Relaxed structures: BaZrGe2Si2

In BaZrGe2Si2, every Ba atom was replaced by Ca or Sr. Each began in the structure of BaZrGe2Si2, and the atoms and the lattice relaxed within its symmetry.

CaZrGe2Si2 (Imm2), held on the lattice of BaZrGe2Si2, relaxed in PBE (GPAW):
{"group": "Imm2", "cell": {"a": 3.882, "b": 3.99, "c": 17.575}, "sites": [["Ca", "2a", 0, 0, 0.0797], ["Ge", "2a", 0, 0, 0.6825], ["Ge", "2b", 0, 0.5, 0.4033], ["Si", "2a", 0, 0, 0.4822], ["Si", "2b", 0, 0.5, 0.2656], ["Zr", "2b", 0, 0.5, 0.8306]]}
